Relaxed structures: FeMn3B2

Biaxial strain was applied to FeMn3B2 in the (001) plane. Positive strain is tensile. Indices refer to the conventional cell of the ordered crystal (Fmm2). On the tetragonal axes of the simpler crystal in which Fe and Mn aren't told apart, (001) is of the type {110}. The atoms and the rest of the lattice relaxed, so that the only stress is the imposed one.

FeMn3B2 (Fmm2), relaxed in LDA (VASP):
{"group": "Fmm2", "cell": {"a": 3.987, "b": 6.959, "c": 7.155}, "sites": [["B", "8b", 0.25, 0.25, 0.0826], ["Fe", "4a", 0, 0, 0.9887], ["Mn", "4a", 0, 0, 0.679], ["Mn", "8c", 0, 0.1574, 0.3335]]}

FeMn3B2 (Fmm2), relaxed in rMS-RPBEl (VASP):
{"group": "Fmm2", "cell": {"a": 4.027, "b": 7.006, "c": 7.255}, "sites": [["B", "8b", 0.25, 0.25, 0.4175], ["Fe", "4a", 0, 0, 0.0109], ["Mn", "4a", 0, 0, 0.3205], ["Mn", "8c", 0, 0.1596, 0.6669]]}

FeMn3B2 (Fmm2), relaxed in HSE12s (our DFT code):
{"group": "Fmm2", "cell": {"a": 4.007, "b": 6.832, "c": 7.319}, "sites": [["B", "8b", 0.25, 0.25, 0.4188], ["Fe", "4a", 0, 0, 0.0074], ["Mn", "4a", 0, 0, 0.3159], ["Mn", "8c", 0, 0.1666, 0.6696]]}

FeMn3B2 (Fmm2), -1% biaxial strain in the (001) plane, relaxed in r2SCAN (our DFT code):
{"group": "Fmm2", "cell": {"a": 3.987, "b": 6.931, "c": 7.307}, "sites": [["B", "8b", 0.25, 0.25, 0.0825], ["Fe", "4a", 0, 0, 0.988], ["Mn", "4a", 0, 0, 0.6805], ["Mn", "8c", 0, 0.1599, 0.3332]]}

FeMn3B2 (Fmm2), -1% biaxial strain in the (001) plane, relaxed in PBEsol (our DFT code):
{"group": "Fmm2", "cell": {"a": 3.985, "b": 6.94, "c": 7.261}, "sites": [["B", "8b", 0.25, 0.25, 0.4174], ["Fe", "4a", 0, 0, 0.0119], ["Mn", "4a", 0, 0, 0.3203], ["Mn", "8c", 0, 0.1593, 0.6666]]}

FeMn3B2 (Fmm2), -1% biaxial strain in the (001) plane, relaxed in LDA (VASP):
{"group": "Fmm2", "cell": {"a": 3.947, "b": 6.89, "c": 7.241}, "sites": [["B", "8b", 0.25, 0.25, 0.4174], ["Fe", "4a", 0, 0, 0.013], ["Mn", "4a", 0, 0, 0.319], ["Mn", "8c", 0, 0.1585, 0.6666]]}

FeMn3B2 (Fmm2), -1% biaxial strain in the (001) plane, relaxed in rMS-RPBEl (VASP):
{"group": "Fmm2", "cell": {"a": 3.987, "b": 6.935, "c": 7.333}, "sites": [["B", "8b", 0.25, 0.25, 0.0826], ["Fe", "4a", 0, 0, 0.988], ["Mn", "4a", 0, 0, 0.681], ["Mn", "8c", 0, 0.1603, 0.3329]]}

FeMn3B2 (Fmm2), -1% biaxial strain in the (001) plane, relaxed in HSE12s (our DFT code):
{"group": "Fmm2", "cell": {"a": 3.966, "b": 6.763, "c": 7.358}, "sites": [["B", "8b", 0.25, 0.25, 0.081], ["Fe", "4a", 0, 0, 0.9928], ["Mn", "4a", 0, 0, 0.685], ["Mn", "8c", 0, 0.1663, 0.3301]]}

FeMn3B2 (Fmm2), +1% biaxial strain in the (001) plane, relaxed in r2SCAN (our DFT code):
{"group": "Fmm2", "cell": {"a": 4.068, "b": 7.071, "c": 7.137}, "sites": [["B", "8b", 0.25, 0.25, 0.0827], ["Fe", "4a", 0, 0, 0.9913], ["Mn", "4a", 0, 0, 0.6762], ["Mn", "8c", 0, 0.1576, 0.3335]]}

FeMn3B2 (Fmm2), +1% biaxial strain in the (001) plane, relaxed in PBEsol (our DFT code):
{"group": "Fmm2", "cell": {"a": 4.066, "b": 7.08, "c": 7.09}, "sites": [["B", "8b", 0.25, 0.25, 0.0827], ["Fe", "4a", 0, 0, 0.9924], ["Mn", "4a", 0, 0, 0.6748], ["Mn", "8c", 0, 0.1567, 0.3336]]}

FeMn3B2 (Fmm2), +1% biaxial strain in the (001) plane, relaxed in LDA (VASP):
{"group": "Fmm2", "cell": {"a": 4.027, "b": 7.029, "c": 7.062}, "sites": [["B", "8b", 0.25, 0.25, 0.0826], ["Fe", "4a", 0, 0, 0.9913], ["Mn", "4a", 0, 0, 0.6762], ["Mn", "8c", 0, 0.1556, 0.3336]]}

FeMn3B2 (Fmm2), +1% biaxial strain in the (001) plane, relaxed in rMS-RPBEl (VASP):
{"group": "Fmm2", "cell": {"a": 4.067, "b": 7.076, "c": 7.177}, "sites": [["B", "8b", 0.25, 0.25, 0.4176], ["Fe", "4a", 0, 0, 0.0093], ["Mn", "4a", 0, 0, 0.3219], ["Mn", "8c", 0, 0.1587, 0.6669]]}

FeMn3B2 (Fmm2), +1% biaxial strain in the (001) plane, relaxed in HSE12s (our DFT code):
{"group": "Fmm2", "cell": {"a": 4.046, "b": 6.899, "c": 7.282}, "sites": [["B", "8b", 0.25, 0.25, 0.0814], ["Fe", "4a", 0, 0, 0.9925], ["Mn", "4a", 0, 0, 0.6831], ["Mn", "8c", 0, 0.1669, 0.3308]]}

FeMn3B2 (Fmm2), +2% biaxial strain in the (001) plane, relaxed in r2SCAN (our DFT code):
{"group": "Fmm2", "cell": {"a": 4.108, "b": 7.141, "c": 7.055}, "sites": [["B", "8b", 0.25, 0.25, 0.0827], ["Fe", "4a", 0, 0, 0.9939], ["Mn", "4a", 0, 0, 0.6733], ["Mn", "8c", 0, 0.156, 0.3337]]}

FeMn3B2 (Fmm2), +2% biaxial strain in the (001) plane, relaxed in PBEsol (our DFT code):
{"group": "Fmm2", "cell": {"a": 4.106, "b": 7.15, "c": 7.021}, "sites": [["B", "8b", 0.25, 0.25, 0.0827], ["Fe", "4a", 0, 0, 0.9946], ["Mn", "4a", 0, 0, 0.6724], ["Mn", "8c", 0, 0.1557, 0.3337]]}

FeMn3B2 (Fmm2), +2% biaxial strain in the (001) plane, relaxed in LDA (VASP):
{"group": "Fmm2", "cell": {"a": 4.067, "b": 7.098, "c": 6.986}, "sites": [["B", "8b", 0.25, 0.25, 0.0826], ["Fe", "4a", 0, 0, 0.9936], ["Mn", "4a", 0, 0, 0.6736], ["Mn", "8c", 0, 0.1543, 0.3337]]}

FeMn3B2 (Fmm2), +2% biaxial strain in the (001) plane, relaxed in rMS-RPBEl (VASP):
{"group": "Fmm2", "cell": {"a": 4.108, "b": 7.146, "c": 7.074}, "sites": [["B", "8b", 0.25, 0.25, 0.0828], ["Fe", "4a", 0, 0, 0.9935], ["Mn", "4a", 0, 0, 0.6733], ["Mn", "8c", 0, 0.1565, 0.3337]]}

FeMn3B2 (Fmm2), +2% biaxial strain in the (001) plane, relaxed in HSE06 (our DFT code):
{"group": "Fmm2", "cell": {"a": 4.049, "b": 7.008, "c": 7.248}, "sites": [["B", "8b", 0.25, 0.25, 0.0815], ["Fe", "4a", 0, 0, 0.9918], ["Mn", "4a", 0, 0, 0.6822], ["Mn", "8c", 0, 0.1639, 0.3315]]}

FeMn3B2 (Fmm2), +2% biaxial strain in the (001) plane, relaxed in HSE12s (our DFT code):
{"group": "Fmm2", "cell": {"a": 4.086, "b": 6.968, "c": 7.247}, "sites": [["B", "8b", 0.25, 0.25, 0.0815], ["Fe", "4a", 0, 0, 0.9924], ["Mn", "4a", 0, 0, 0.6821], ["Mn", "8c", 0, 0.1674, 0.3312]]}

FeMn3B2 (Fmm2), +2% biaxial strain in the (001) plane, other dimensions held, relaxed in r2SCAN (our DFT code):
{"group": "Fmm2", "cell": {"a": 4.108, "b": 7.141, "c": 7.226}, "sites": [["B", "8b", 0.25, 0.25, 0.4173], ["Fe", "4a", 0, 0, 0.009], ["Mn", "4a", 0, 0, 0.3235], ["Mn", "8c", 0, 0.1579, 0.6665]]}

FeMn3B2 (Fmm2), +2% biaxial strain in the (001) plane, other dimensions held, relaxed in PBEsol (our DFT code):
{"group": "Fmm2", "cell": {"a": 4.106, "b": 7.15, "c": 7.176}, "sites": [["B", "8b", 0.25, 0.25, 0.4173], ["Fe", "4a", 0, 0, 0.0078], ["Mn", "4a", 0, 0, 0.325], ["Mn", "8c", 0, 0.1568, 0.6663]]}

FeMn3B2 (Fmm2), +2% biaxial strain in the (001) plane, other dimensions held, relaxed in LDA (VASP):
{"group": "Fmm2", "cell": {"a": 4.067, "b": 7.098, "c": 7.154}, "sites": [["B", "8b", 0.25, 0.25, 0.4174], ["Fe", "4a", 0, 0, 0.0091], ["Mn", "4a", 0, 0, 0.3235], ["Mn", "8c", 0, 0.1558, 0.6664]]}

FeMn3B2 (Fmm2), +2% biaxial strain in the (001) plane, other dimensions held, relaxed in rMS-RPBEl (VASP):
{"group": "Fmm2", "cell": {"a": 4.108, "b": 7.146, "c": 7.255}, "sites": [["B", "8b", 0.25, 0.25, 0.4175], ["Fe", "4a", 0, 0, 0.0095], ["Mn", "4a", 0, 0, 0.3218], ["Mn", "8c", 0, 0.159, 0.6669]]}

FeMn3B2 (Fmm2), +2% biaxial strain in the (001) plane, other dimensions held, relaxed in HSE12s (our DFT code):
{"group": "Fmm2", "cell": {"a": 4.086, "b": 6.968, "c": 7.32}, "sites": [["B", "8b", 0.25, 0.25, 0.0815], ["Fe", "4a", 0, 0, 0.9924], ["Mn", "4a", 0, 0, 0.6825], ["Mn", "8c", 0, 0.1674, 0.331]]}
